Crystal record: CoPd2Ge4 (C2/m)

CoPd2Ge4 was built from CoPt2Ge4 (C2/m) by replacing Pt by Pd.

How was it computed?
VASP relaxed the cell in r2SCAN, with PBE PAW potentials (Co, Ge_d, Pd), a 500 eV cutoff, Gaussian smearing of 0.1 eV. A copy was also relaxed with PBEsol (GPAW) and the machine-learned potential MACE-MPA-0.

Computing times, on virtual CPUs of a shared AMD EPYC server
Method | k-points | One run
r2SCAN (VASP) | 12×7×12 | not given
PBEsol (GPAW) | 12×7×12 | 6.5 min on 8 CPUs
MACE-MPA-0 | n/a | under 1 s on 1 CPU
One run is the wall time to compute the 7-atom cell from scratch, at fixed geometry with those k-points, plus any analysis of its bands, orbitals and charges, which differs between methods.

The properties listed below are for a state with no moment on Co. The density of states is a broadened average over interpolated bands, and can be 20% or more from the value at the Fermi level itself.

Where are the atoms?
The crystal is monoclinic, C2/m (No. 12), with a = 12.101 Å, b = 3.233 Å, c = 6.261 Å, β = 116.1°. Its sites are Co 2a (0, 0, 0); Ge 4i (0.0795, 0, 0.423), 4i (0.3672, 0, 0.045); Pd 4i (0.2573, 0, 0.308).

What does the calculation predict?
Formation energy (eV/atom): r2SCAN gives −0.190, PBEsol gives −0.332, MACE-MPA-0 gives −0.279
Volume per atom (Å³): r2SCAN gives 15.71, PBEsol gives 15.39, MACE-MPA-0 gives 16.24
Bulk modulus (GPa): MACE-MPA-0 gives 106
Density of states at E_F (states/eV per atom): r2SCAN gives 0.37, PBEsol gives 0.38

It has no band gap in r2SCAN, and the states at the Fermi level are mainly Co d and Ge p.

What is known of its stability?
At 0 K, MACE-MPA-0 finds it unstable, with imaginary vibration in a supercell of 14 atoms (down to 38i cm⁻¹).